Relaxed structures: Ga2O3

In Ga2O3, every Ga atom was replaced by Al or In. Each began in the structure of Ga2O3, and the atoms and the lattice relaxed within its symmetry.

In2O3 (C2/m), relaxed in r2SCAN (our DFT code):
{"group": "C2/m", "cell": {"a": 12.124, "b": 3.306, "c": 6.863, "beta": 106.33}, "sites": [["In", "4i", 0.1332, 0, 0.3245], ["In", "4i", 0.1488, 0.5, 0.827], ["O", "4i", 0.027, 0.5, 0.2969], ["O", "4i", 0.16, 0, 0.0326], ["O", "4i", 0.2069, 0, 0.6443]]}

In2O3 (C2/m), relaxed in LDA (CP2K):
{"group": "C2/m", "cell": {"a": 12.071, "b": 3.298, "c": 6.803, "beta": 106.4}, "sites": [["In", "4i", 0.1327, 0, 0.3246], ["In", "4i", 0.1489, 0.5, 0.8254], ["O", "4i", 0.0269, 0.5, 0.3015], ["O", "4i", 0.1597, 0, 0.0314], ["O", "4i", 0.2089, 0, 0.6455]]}

Al2O3 (C2/m), held on the lattice of Ga2O3, relaxed in r2SCAN (our DFT code):
{"group": "C2/m", "cell": {"a": 12.256, "b": 3.039, "c": 5.808, "beta": 103.8}, "sites": [["Al", "4i", 0.088, 0, 0.2959], ["Al", "4i", 0.1566, 0.5, 0.8163], ["O", "4i", 0.0069, 0.5, 0.2411], ["O", "4i", 0.1523, 0, 0.6101], ["O", "4i", 0.1754, 0, 0.0741]]}

Al2O3 (C2/m), held on the lattice of Ga2O3, relaxed in LDA (CP2K):
{"group": "C2/m", "cell": {"a": 12.194, "b": 3.034, "c": 5.781, "beta": 103.73}, "sites": [["Al", "4i", 0.0881, 0, 0.2966], ["Al", "4i", 0.1564, 0.5, 0.8174], ["O", "4i", 0.0074, 0.5, 0.241], ["O", "4i", 0.1522, 0, 0.6112], ["O", "4i", 0.1754, 0, 0.0729]]}
